Relaxed structures: IrCoGe2

Films of IrCoGe2 with (110) faces were cut to different thicknesses. Each has the bulk's composition, and bare surfaces. The in-plane lattice was held at the bulk's, and all atoms relaxed.

IrCoGe2 (Fm-3m), spin-polarized, relaxed in PBEsol:
{"group": "Fm-3m", "cell": {"a": 5.987}, "sites": [["Co", "4a", 0, 0, 0], ["Ge", "8c", 0.25, 0.25, 0.25], ["Ir", "4b", 0, 0, 0.5]]}

The (110) surface of IrCoGe2 (Fm-3m), 4.2 Å film, spin-polarized, relaxed in r2SCAN:
8
Lattice="4.2623 0 0 0 6.0278 0 0 0 15.1166" pbc="T T F"
Ge 0 1.48 6.406
Ge 0 4.547 6.406
Co 2.131 3.014 6.634
Ir 2.131 0 6.66
Co 0 0 8.483
Ir 0 3.014 8.456
Ge 2.131 1.533 8.71
Ge 2.131 4.494 8.71

The (110) surface of IrCoGe2 (Fm-3m), 4.2 Å film, spin-polarized, relaxed in PBEsol:
8
Lattice="4.2332 0 0 0 5.9867 0 0 0 15.1166" pbc="T T F"
Ge 0 1.518 6.401
Ge 0 4.469 6.401
Ir 2.117 0 6.639
Co 2.117 2.993 6.71
Co 0 0 8.406
Ir 0 2.993 8.478
Ge 2.117 1.475 8.715
Ge 2.117 4.511 8.715

The (110) surface of IrCoGe2 (Fm-3m), 6.3 Å film, spin-polarized, relaxed in r2SCAN:
12
Lattice="4.2623 0 0 0 6.0278 0 0 0 17.2332" pbc="T T F"
Ge 0 1.514 6.353
Ge 0 4.514 6.353
Co 2.131 3.014 6.647
Ir 2.131 0 6.693
Co 0 0 8.617
Ge 2.131 1.533 8.617
Ir 0 3.014 8.617
Ge 2.131 4.495 8.617
Ir 2.131 0 10.54
Co 2.131 3.014 10.586
Ge 0 1.514 10.88
Ge 0 4.514 10.88

The (110) surface of IrCoGe2 (Fm-3m), 6.3 Å film, spin-polarized, relaxed in PBEsol:
12
Lattice="4.2332 0 0 0 5.9867 0 0 0 17.2332" pbc="T T F"
Ge 0 1.507 6.364
Ge 0 4.48 6.364
Ir 2.117 0 6.7
Co 2.117 2.993 6.749
Co 0 0 8.617
Ge 2.117 1.508 8.617
Ir 0 2.993 8.617
Ge 2.117 4.478 8.617
Ir 2.117 0 10.533
Co 2.117 2.993 10.485
Ge 0 1.507 10.869
Ge 0 4.48 10.869

The (110) surface of IrCoGe2 (Fm-3m), 8.5 Å film, spin-polarized, relaxed in r2SCAN:
16
Lattice="4.2623 0 0 0 6.0278 0 0 0 19.3499" pbc="T T F"
Ge 0 1.499 6.352
Ge 0 4.529 6.352
Ir 2.131 0 6.703
Co 2.131 3.014 6.673
Co 0 0 8.614
Ge 2.131 1.523 8.629
Ir 0 3.014 8.643
Ge 2.131 4.505 8.629
Ir 2.131 0 10.707
Ge 0 1.491 10.72
Co 2.131 3.014 10.735
Ge 0 4.537 10.72
Ir 0 3.014 12.647
Co 0 0 12.676
Ge 2.131 1.515 12.997
Ge 2.131 4.513 12.997

The (110) surface of IrCoGe2 (Fm-3m), 8.5 Å film, spin-polarized, relaxed in PBEsol:
16
Lattice="4.2332 0 0 0 5.9867 0 0 0 19.3499" pbc="T T F"
Ge 0 1.508 6.389
Ge 0 4.479 6.389
Ir 2.117 0 6.726
Co 2.117 2.993 6.802
Ge 2.117 1.504 8.63
Ge 2.117 4.483 8.63
Co 0 0 8.695
Ir 0 2.993 8.665
Ir 2.117 0 10.685
Ge 0 1.489 10.72
Co 2.117 2.993 10.655
Ge 0 4.497 10.72
Co 0 0 12.548
Ir 0 2.993 12.624
Ge 2.117 1.485 12.961
Ge 2.117 4.501 12.961
